Relaxed structures: LiGaSe2

Films of LiGaSe2 with (11-20) faces were cut to different thicknesses. Each has the bulk's composition, and bare surfaces. Indices refer to the conventional cell of the ordered crystal (R3m). The in-plane lattice was held at the bulk's, and all atoms relaxed.

The (11-20) surface of LiGaSe2 (R3m), 4.1 Å film, relaxed in PBE (GPAW):
8
Lattice="7.1882 0.0016 0 -2.2882 6.639 0 0 0 15.0275" pbc="T T F"
Se 4.772 1.072 6.104
Se 0.186 4.29 6.576
Ga 0.731 6.597 7.091
Li 5.196 3.128 7.476
Li 4.052 6.448 7.552
Ga 1.875 3.278 7.936
Se 1.33 0.97 8.451
Se 3.628 4.392 8.923

The (11-20) surface of LiGaSe2 (R3m), 6.1 Å film, relaxed in PBE (GPAW):
12
Lattice="7.1882 0.0016 0 -2.2882 6.639 0 0 0 17.0551" pbc="T T F"
Se 4.968 0.894 6.135
Se 0.325 4.145 6.483
Li 5.006 3.336 6.699
Ga 0.798 6.464 6.863
Li 5.938 0.229 8.528
Se 1.472 0.876 8.528
Ga 1.58 3.476 8.528
Se 3.759 4.363 8.528
Ga 0.798 6.464 10.192
Li 5.006 3.336 10.356
Se 0.325 4.145 10.572
Se 4.968 0.894 10.92

The (11-20) surface of LiGaSe2 (R3m), 8.1 Å film, relaxed in PBE (GPAW):
16
Lattice="7.1882 0.0016 0 -2.2882 6.639 0 0 0 19.0826" pbc="T T F"
Se 4.918 0.863 5.98
Se 0.321 4.188 6.593
Li 5.072 3.19 6.878
Ga 0.802 6.531 6.945
Li 5.997 0.116 8.22
Se 1.438 0.894 8.508
Ga 1.665 3.459 8.49
Se 3.843 4.296 8.68
Se 4.987 0.977 10.403
Ga 2.809 0.139 10.593
Se 0.294 4.213 10.575
Li 4.853 3.435 10.862
Ga 1.946 3.211 12.138
Li 3.928 6.509 12.205
Se 1.465 0.868 12.49
Se 3.774 4.183 13.103

The (11-20) surface of LiGaSe2 (R3m), 10.1 Å film, relaxed in PBE (GPAW):
20
Lattice="7.1882 0.0016 0 -2.2882 6.639 0 0 0 21.1102" pbc="T T F"
Se 4.927 0.813 5.992
Se 0.308 4.157 6.592
Li 5.037 3.199 6.661
Ga 0.806 6.483 6.947
Li 5.996 0.141 8.295
Ga 1.682 3.48 8.514
Se 3.866 4.299 8.464
Se 1.477 0.893 8.564
Ga 2.867 0.1 10.555
Se 5.061 0.901 10.555
Li 4.847 3.398 10.555
Se 0.317 4.19 10.555
Se 1.477 0.893 12.546
Ga 1.682 3.48 12.596
Se 3.866 4.299 12.646
Li 5.996 0.141 12.815
Ga 0.806 6.483 14.163
Li 5.037 3.199 14.449
Se 0.308 4.157 14.518
Se 4.927 0.813 15.118
